Computed properties of SrAlGa4 (P6/mmm)

SrAlGa4 was derived from SrMgGa4 (P-6m2) by replacing Mg by Al.

Method
Structure relaxed by r2SCAN in our DFT code. Relaxed separately: the hybrid HSE06 (our DFT code).

Computing times, on virtual CPUs of a shared AMD EPYC server
Method | k-points | One run
r2SCAN (our DFT code) | 10×10×5 | 40 s on 1 CPU
r2SCAN+SOC (our DFT code) | 10×10×5 | 72 s on 1 CPU
rMS-RPBEl (VASP) | 10×10×5 | not given
HSE06 (our DFT code) | 8×8×4 | 41 s on 4 CPUs
HISS (our DFT code) | 8×8×4 | 45 s on 4 CPUs
One run is the wall time to compute the 6-atom cell from scratch, at fixed geometry with those k-points, plus any analysis of its bands, orbitals and charges, which differs between methods.

The plasma energy is the unscreened one, from the bands' slopes on the Fermi surface, which was sampled on a fine grid of its own, and not on the k-mesh. It is not the plasmon's energy, which is shifted by transitions between bands. Among metals that have been measured, Drude fits to optical data mostly come within 10% of such values for simple and noble metals. They are up to about 40% lower for transition metals and their compounds, and lower still for strongly correlated ones. The mean over directions is a root mean square, and can be far from the value in any one direction: here the values in the basal plane and along c differ by a factor of up to 1.8. The product ρλ of resistivity and mean free path follows from the Fermi surface alone, which was sampled on a fine grid of its own, and not on the k-mesh. It assumes one mean free path λ for all electrons, and gives neither ρ nor λ by itself. The smaller it is, the less resistivity a thin film's or wire's surfaces add. As a guide to real films it is rough: among metals that have been measured, fits to resistivity against thickness match it for some, and are larger for most, at times tenfold. The mean over directions is a harmonic one, and can be far from the value in any one direction: here the values in the basal plane and along c differ by a factor of up to 2.2. HSE06 tends to make a metal's bands too wide and its moments too large, so a GGA is often nearer to measurement.

Properties
Formation energy (eV/atom): r2SCAN gives −0.272, HSE06 gives −0.267
Volume per atom (Å³): r2SCAN gives 20.45, HSE06 gives 20.89
Drude plasma energy (mean over directions), in eV: r2SCAN gives 6.92
Resistivity times mean free path, ρλ (mean over directions), in 10⁻¹⁶ Ω m²: r2SCAN gives 11.5

It has no band gap in r2SCAN, and the states at the Fermi level are mainly Ga p. It has none in HSE06 or HISS either.

Stability
At 0 K, PBEsol in our DFT code finds no imaginary vibration in a supercell of 192 atoms.

Structure
The crystal is hexagonal (P6/mmm). Its primitive cell in extended XYZ format, in Å:
6
Lattice="4.4816 0 0 -2.2408 3.8811 0 0 0 7.056" pbc="T T T"
Al 0 0 3.528
Ga 0 2.587 2.132
Ga 0 2.587 4.924
Ga 2.241 1.294 2.132
Ga 2.241 1.294 4.924
Sr 0 0 0